Relaxed structures: TiO2

A uniaxial stress strained TiO2 along [001]. Positive strain is tensile. The atoms and the rest of the lattice relaxed, so that the only stress is the imposed one.

TiO2 (P42/mnm), +3% uniaxial strain along [001], relaxed in PBEsol (VASP):
{"group": "P4_2/mnm", "cell": {"a": 4.548, "c": 3.031}, "sites": [["O", "4g", 0.1952, 0.8048, 0], ["Ti", "2b", 0, 0, 0.5]]}

TiO2 (P42/mnm), +3% uniaxial strain along [001], other dimensions held, relaxed in PBEsol (VASP):
{"group": "P4_2/mnm", "cell": {"a": 4.594, "c": 3.031}, "sites": [["O", "4g", 0.1946, 0.8054, 0], ["Ti", "2b", 0, 0, 0.5]]}
